Relaxed structures: UPdSb2

In UPdSb2, every Sb atom was replaced by As or Bi. Each began in the structure of UPdSb2, and the atoms and the lattice relaxed within its symmetry.

UPdSb2 (P4/nmm), spin-polarized, relaxed in r2SCAN (VASP):
{"group": "P4/nmm", "origin": 2, "cell": {"a": 4.381, "c": 9.708}, "sites": [["Pd", "2b", 0.25, 0.75, 0.5], ["Sb", "2a", 0.25, 0.75, 0], ["Sb", "2c", 0.25, 0.25, 0.3292], ["U", "2c", 0.25, 0.25, 0.7474]]}

UPdAs2 (P4/nmm), spin-polarized, relaxed in r2SCAN (VASP):
{"group": "P4/nmm", "origin": 2, "cell": {"a": 3.986, "c": 9.757}, "sites": [["As", "2a", 0.25, 0.75, 0], ["As", "2c", 0.25, 0.25, 0.3196], ["Pd", "2b", 0.25, 0.75, 0.5], ["U", "2c", 0.25, 0.25, 0.7643]]}

UPdBi2 (P4/nmm), spin-polarized, relaxed in r2SCAN (VASP):
{"group": "P4/nmm", "origin": 2, "cell": {"a": 4.65, "c": 9.514}, "sites": [["Bi", "2a", 0.25, 0.75, 0], ["Bi", "2c", 0.25, 0.25, 0.3273], ["Pd", "2b", 0.25, 0.75, 0.5], ["U", "2c", 0.25, 0.25, 0.7272]]}
